Relaxed structures: TaNbC2

In TaNbC2, one Nb atom in 9 was replaced by Mo, Sb or W. All runs used one cell of 36 atoms, in which the atoms and the lattice relaxed.

TaNbC2 (P-6m2), relaxed in LDA:
{"group": "P-6m2", "cell": {"a": 3.006, "c": 5.687}, "sites": [["C", "2i", "2/3", "1/3", 0.2485], ["Nb", "1d", "1/3", "2/3", 0.5], ["Ta", "1c", "1/3", "2/3", 0]]}

Mo substituting for Nb in TaNbC2 (P-6m2), 1 in 9, relaxed in LDA:
{"group": "R3m", "cell": {"a": 8.997, "c": 17.045}, "sites": [["C", "9b", 0.2185, 0.1093, 0.8048], ["C", "9b", 0.2188, 0.1094, 0.6397], ["C", "9b", 0.2221, 0.4441, 0.9721], ["C", "9b", 0.2221, 0.4441, 0.1391], ["C", "9b", 0.2222, 0.1111, 0.9712], ["C", "9b", 0.2222, 0.1111, 0.1396], ["Mo", "3a", 0, 0, 0.7222], ["Nb", "3a", 0, 0, 0.0553], ["Nb", "3a", 0, 0, 0.3894], ["Nb", "18c", 0.0005, 0.3311, 0.7222], ["Ta", "3a", 0, 0, 0.2222], ["Ta", "3a", 0, 0, 0.5566], ["Ta", "3a", 0, 0, 0.8879], ["Ta", "18c", 0.0001, 0.3337, 0.8889]]}

Sb substituting for Nb in TaNbC2 (P-6m2), 1 in 9, relaxed in LDA:
{"group": "R3m", "cell": {"a": 9.065, "c": 17.103}, "sites": [["C", "9b", 0.2108, 0.4216, 0.4747], ["C", "9b", 0.2114, 0.4228, 0.3015], ["C", "9b", 0.2195, 0.1098, 0.1391], ["C", "9b", 0.2209, 0.1105, 0.972], ["C", "9b", 0.2216, 0.1108, 0.4734], ["C", "9b", 0.2221, 0.4441, 0.9729], ["Nb", "3a", 0, 0, 0.0563], ["Nb", "3a", 0, 0, 0.3884], ["Nb", "18c", 0.0042, 0.3354, 0.0556], ["Sb", "3a", 0, 0, 0.721], ["Ta", "3a", 0, 0, 0.2225], ["Ta", "3a", 0, 0, 0.5529], ["Ta", "3a", 0, 0, 0.8902], ["Ta", "18c", 0.0018, 0.3302, 0.889]]}

W substituting for Nb in TaNbC2 (P-6m2), 1 in 9, relaxed in LDA:
{"group": "R3m", "cell": {"a": 8.997, "c": 17.05}, "sites": [["C", "9b", 0.2176, 0.1088, 0.8046], ["C", "9b", 0.2179, 0.1089, 0.6399], ["C", "9b", 0.222, 0.4441, 0.1392], ["C", "9b", 0.2221, 0.4442, 0.9719], ["C", "9b", 0.2221, 0.4443, 0.8064], ["C", "9b", 0.2221, 0.4443, 0.6379], ["Nb", "3a", 0, 0, 0.0555], ["Nb", "3a", 0, 0, 0.3892], ["Nb", "18c", 0.0008, 0.3316, 0.7222], ["Ta", "3a", 0, 0, 0.2224], ["Ta", "3a", 0, 0, 0.5561], ["Ta", "3a", 0, 0, 0.8883], ["Ta", "18c", 0.0003, 0.3334, 0.2222], ["W", "3a", 0, 0, 0.7221]]}
